Relaxed structures: InBN2

In InBN2, every N atom was replaced by P, As or Sb. Each began in the structure of InBN2, and the atoms and the lattice relaxed within its symmetry.

InBAs2 (R3), unstable to distortion according to a learned potential, relaxed in PBE+D3(BJ) (VASP):
{"group": "R3", "cell": {"a": 6.482, "c": 21.736}, "sites": [["As", "9b", 0.0439, 0.3349, 0.9248], ["As", "9b", 0.0662, 0.7251, 0.1033], ["B", "3a", 0, 0, 0.247], ["B", "3a", 0, 0, 0.4188], ["B", "3a", 0, 0, 0.9057], ["In", "3a", 0, 0, 0.0242], ["In", "3a", 0, 0, 0.5433], ["In", "3a", 0, 0, 0.7765]]}
